Relaxed structures: Ba2SrTi3O9

Biaxial strain was applied to Ba2SrTi3O9 in the (001) plane. Positive strain is tensile. The atoms and the rest of the lattice relaxed, so that the only stress is the imposed one.

Ba2SrTi3O9 (Cmmm), unstable to distortion according to a learned potential, relaxed in PBEsol (Quantum ESPRESSO):
{"group": "Cmmm", "cell": {"a": 5.582, "b": 16.724, "c": 3.943}, "sites": [["Ba", "4j", 0, 0.1668, 0.5], ["O", "2d", 0, 0, 0.5], ["O", "4e", 0.25, 0.25, 0], ["O", "4j", 0, 0.3366, 0.5], ["O", "8p", 0.2464, 0.4184, 0], ["Sr", "2c", 0, 0.5, 0.5], ["Ti", "2a", 0, 0, 0], ["Ti", "4i", 0, 0.3351, 0]]}

Ba2SrTi3O9 (Cmmm), -0.5% biaxial strain in the (001) plane, relaxed in PBEsol (Quantum ESPRESSO):
{"group": "Cmmm", "cell": {"a": 5.554, "b": 16.64, "c": 3.957}, "sites": [["Ba", "4j", 0, 0.1668, 0.5], ["O", "2d", 0, 0, 0.5], ["O", "4e", 0.25, 0.25, 0], ["O", "4j", 0, 0.3368, 0.5], ["O", "8p", 0.2465, 0.4184, 0], ["Sr", "2c", 0, 0.5, 0.5], ["Ti", "2a", 0, 0, 0], ["Ti", "4i", 0, 0.3351, 0]]}

Ba2SrTi3O9 (Cmmm), +0.5% biaxial strain in the (001) plane, relaxed in PBEsol (Quantum ESPRESSO):
{"group": "Cmmm", "cell": {"a": 5.61, "b": 16.807, "c": 3.93}, "sites": [["Ba", "4j", 0, 0.1668, 0.5], ["O", "2d", 0, 0, 0.5], ["O", "4e", 0.25, 0.25, 0], ["O", "4j", 0, 0.3365, 0.5], ["O", "8p", 0.2463, 0.4184, 0], ["Sr", "2c", 0, 0.5, 0.5], ["Ti", "2a", 0, 0, 0], ["Ti", "4i", 0, 0.3352, 0]]}

Ba2SrTi3O9 (Cmmm), +1% biaxial strain in the (001) plane, relaxed in PBEsol (Quantum ESPRESSO):
{"group": "Cmmm", "cell": {"a": 5.638, "b": 16.891, "c": 3.918}, "sites": [["Ba", "4j", 0, 0.1669, 0.5], ["O", "2d", 0, 0, 0.5], ["O", "4e", 0.25, 0.25, 0], ["O", "4j", 0, 0.3364, 0.5], ["O", "8p", 0.2463, 0.4184, 0], ["Sr", "2c", 0, 0.5, 0.5], ["Ti", "2a", 0, 0, 0], ["Ti", "4i", 0, 0.3352, 0]]}

Ba2SrTi3O9 (Cmmm), +1% biaxial strain in the (001) plane, other dimensions held, relaxed in PBEsol (Quantum ESPRESSO):
{"group": "Cmmm", "cell": {"a": 5.638, "b": 16.891, "c": 3.943}, "sites": [["Ba", "4j", 0, 0.1669, 0.5], ["O", "2d", 0, 0, 0.5], ["O", "4e", 0.25, 0.25, 0], ["O", "4j", 0, 0.3365, 0.5], ["O", "8p", 0.2464, 0.4184, 0], ["Sr", "2c", 0, 0.5, 0.5], ["Ti", "2a", 0, 0, 0], ["Ti", "4i", 0, 0.3352, 0]]}
